Relaxed structures: CaMg2

One point defect at a time was put into CaMg2: Ca-on-Mg antisite (12-fold site); Ca vacancy; Mg-on-Ca antisite. The perfect cell has 36 atoms. Its lattice was held, and the atoms relaxed.

A neutral Ca-on-Mg antisite (12-fold site) in CaMg2 (P63/mmc), 36-atom cell, relaxed in r2SCAN:
{"group": "Amm2", "cell": {"a": 9.956, "b": 18.817, "c": 10.864}, "sites": [["Ca", "2a", 0, 0, 0.1685], ["Ca", "4c", 0.1889, 0, 0.6655], ["Ca", "4c", 0.3174, 0, 0.3379], ["Ca", "8f", 0.1924, 0.1703, 0.1674], ["Ca", "8f", 0.313, 0.1655, 0.8337], ["Mg", "2b", 0.5, 0, 0.8265], ["Mg", "4c", 0.2569, 0, 0.9904], ["Mg", "4d", 0, 0.0834, 0.4269], ["Mg", "4d", 0, 0.0862, 0.9078], ["Mg", "4d", 0, 0.168, 0.6691], ["Mg", "4d", 0, 0.2491, 0.9155], ["Mg", "4e", 0.5, 0.0825, 0.5846], ["Mg", "4e", 0.5, 0.0844, 0.0862], ["Mg", "4e", 0.5, 0.168, 0.3318], ["Mg", "4e", 0.5, 0.2488, 0.0844], ["Mg", "8f", 0.2509, 0.1671, 0.5002]]}

A neutral Ca-on-Mg antisite (12-fold site) in CaMg2 (P63/mmc), 36-atom cell, relaxed in PBEsol:
{"group": "Amm2", "cell": {"a": 9.861, "b": 18.685, "c": 10.788}, "sites": [["Ca", "2a", 0, 0, 0.1684], ["Ca", "4c", 0.1889, 0, 0.6654], ["Ca", "4c", 0.317, 0, 0.3375], ["Ca", "8f", 0.1921, 0.17, 0.1675], ["Ca", "8f", 0.3128, 0.1656, 0.8336], ["Mg", "2b", 0.5, 0, 0.8261], ["Mg", "4c", 0.2564, 0, 0.9907], ["Mg", "4d", 0, 0.083, 0.4258], ["Mg", "4d", 0, 0.0861, 0.908], ["Mg", "4d", 0, 0.1679, 0.6695], ["Mg", "4d", 0, 0.2488, 0.9154], ["Mg", "4e", 0.5, 0.0823, 0.5847], ["Mg", "4e", 0.5, 0.0846, 0.0864], ["Mg", "4e", 0.5, 0.168, 0.3315], ["Mg", "4e", 0.5, 0.2486, 0.0846], ["Mg", "8f", 0.2508, 0.1672, 0.5005]]}

A neutral Ca vacancy in CaMg2 (P63/mmc), 36-atom cell, relaxed in r2SCAN:
{"group": "P31m", "cell": {"a": 10.864, "c": 9.956}, "sites": [["Ca", "1a", 0, 0, 0.0747], ["Ca", "2b", "1/3", "2/3", 0.0601], ["Ca", "2b", "1/3", "2/3", 0.4386], ["Ca", "3c", 0, 0.324, 0.5589], ["Ca", "3c", 0, 0.333, 0.9372], ["Mg", "3c", 0, 0.4945, 0.2504], ["Mg", "3c", 0, 0.6604, 0.4998], ["Mg", "3c", 0, 0.6647, 0.0008], ["Mg", "3c", 0, 0.8353, 0.7543], ["Mg", "6d", 0.1689, 0.3382, 0.2486], ["Mg", "6d", 0.169, 0.6672, 0.749]]}

A neutral Ca vacancy in CaMg2 (P63/mmc), 36-atom cell, relaxed in PBEsol:
{"group": "P31m", "cell": {"a": 10.788, "c": 9.861}, "sites": [["Ca", "1a", 0, 0, 0.0742], ["Ca", "2b", "1/3", "2/3", 0.0602], ["Ca", "2b", "1/3", "2/3", 0.4386], ["Ca", "3c", 0, 0.3243, 0.5592], ["Ca", "3c", 0, 0.3329, 0.9373], ["Mg", "3c", 0, 0.4946, 0.2504], ["Mg", "3c", 0, 0.6608, 0.4999], ["Mg", "3c", 0, 0.6647, 0.0006], ["Mg", "3c", 0, 0.8358, 0.7537], ["Mg", "6d", 0.1679, 0.3377, 0.2487], ["Mg", "6d", 0.1696, 0.6673, 0.7492]]}
